Relaxed structures: BaLa2MnS5

In BaLa2MnS5, one La atom in 8 was replaced by Zr, Eu or Lu. All runs used one cell of 36 atoms, in which the atoms and the lattice relaxed.

BaLa2MnS5 (I4/mcm), spin-polarized, not the ground state, relaxed in PBEsol:
{"group": "I4/mcm", "cell": {"a": 7.89, "c": 13.487}, "sites": [["Ba", "4a", 0, 0, 0.25], ["La", "8h", 0.1606, 0.3394, 0.5], ["Mn", "4b", 0, 0.5, 0.25], ["S", "4c", 0, 0, 0], ["S", "16l", 0.152, 0.348, 0.1366]]}

Zr substituting for La in BaLa2MnS5 (I4/mcm), 1 in 8, spin-polarized, not the ground state, relaxed in PBEsol:
{"group": "Cmm2", "cell": {"a": 11.093, "b": 13.403, "c": 11.011}, "sites": [["Ba", "4c", 0.25, 0.25, 0.0042], ["Ba", "4c", 0.25, 0.25, 0.5005], ["La", "2a", 0, 0, 0.9041], ["La", "2b", 0, 0.5, 0.0901], ["La", "2b", 0, 0.5, 0.4078], ["La", "4d", 0.1583, 0, 0.2529], ["La", "4d", 0.16, 0.5, 0.7495], ["Mn", "4e", 0, 0.2462, 0.2598], ["Mn", "4e", 0, 0.2499, 0.7482], ["S", "4d", 0.2392, 0, 0.5024], ["S", "4d", 0.2496, 0, 0.9981], ["S", "4e", 0, 0.1334, 0.4163], ["S", "4e", 0, 0.1365, 0.1017], ["S", "4e", 0, 0.3609, 0.9037], ["S", "4e", 0, 0.3647, 0.5964], ["S", "8f", 0.1436, 0.1297, 0.7348], ["S", "8f", 0.1518, 0.3621, 0.2517], ["Zr", "2a", 0, 0, 0.5846]]}

Eu substituting for La in BaLa2MnS5 (I4/mcm), 1 in 8, spin-polarized, not the ground state, relaxed in PBEsol:
{"group": "Cmm2", "cell": {"a": 11.147, "b": 13.476, "c": 11.116}, "sites": [["Ba", "4c", 0.25, 0.25, 0.5013], ["Ba", "4c", 0.25, 0.25, 0.9991], ["Eu", "2a", 0, 0, 0.5884], ["La", "2a", 0, 0, 0.9073], ["La", "2b", 0, 0.5, 0.089], ["La", "2b", 0, 0.5, 0.4105], ["La", "4d", 0.1604, 0, 0.2515], ["La", "4d", 0.1617, 0.5, 0.7491], ["Mn", "4e", 0, 0.2492, 0.2509], ["Mn", "4e", 0, 0.2495, 0.7495], ["S", "4d", 0.249, 0.5, 0.4993], ["S", "4d", 0.2499, 0, 0.0007], ["S", "4e", 0, 0.1361, 0.4017], ["S", "4e", 0, 0.1364, 0.099], ["S", "4e", 0, 0.363, 0.5981], ["S", "4e", 0, 0.3634, 0.9011], ["S", "8f", 0.151, 0.3628, 0.2493], ["S", "8f", 0.1519, 0.1372, 0.7513]]}

Lu substituting for La in BaLa2MnS5 (I4/mcm), 1 in 8, spin-polarized, not the ground state, relaxed in PBEsol:
{"group": "Cmm2", "cell": {"a": 11.122, "b": 13.472, "c": 11.062}, "sites": [["Ba", "4c", 0.25, 0.25, 0.0007], ["Ba", "4c", 0.25, 0.25, 0.5012], ["La", "2a", 0, 0, 0.9067], ["La", "2b", 0, 0.5, 0.0895], ["La", "2b", 0, 0.5, 0.4097], ["La", "4d", 0.16, 0, 0.2525], ["La", "4d", 0.1611, 0.5, 0.7488], ["Lu", "2a", 0, 0, 0.5837], ["Mn", "4e", 0, 0.2479, 0.2561], ["Mn", "4e", 0, 0.2501, 0.7491], ["S", "4d", 0.2454, 0, 0.5008], ["S", "4d", 0.2497, 0, 0.9992], ["S", "4e", 0, 0.1337, 0.4109], ["S", "4e", 0, 0.1361, 0.1006], ["S", "4e", 0, 0.3624, 0.9028], ["S", "4e", 0, 0.3639, 0.5969], ["S", "8f", 0.1477, 0.133, 0.7425], ["S", "8f", 0.1518, 0.3625, 0.2503]]}
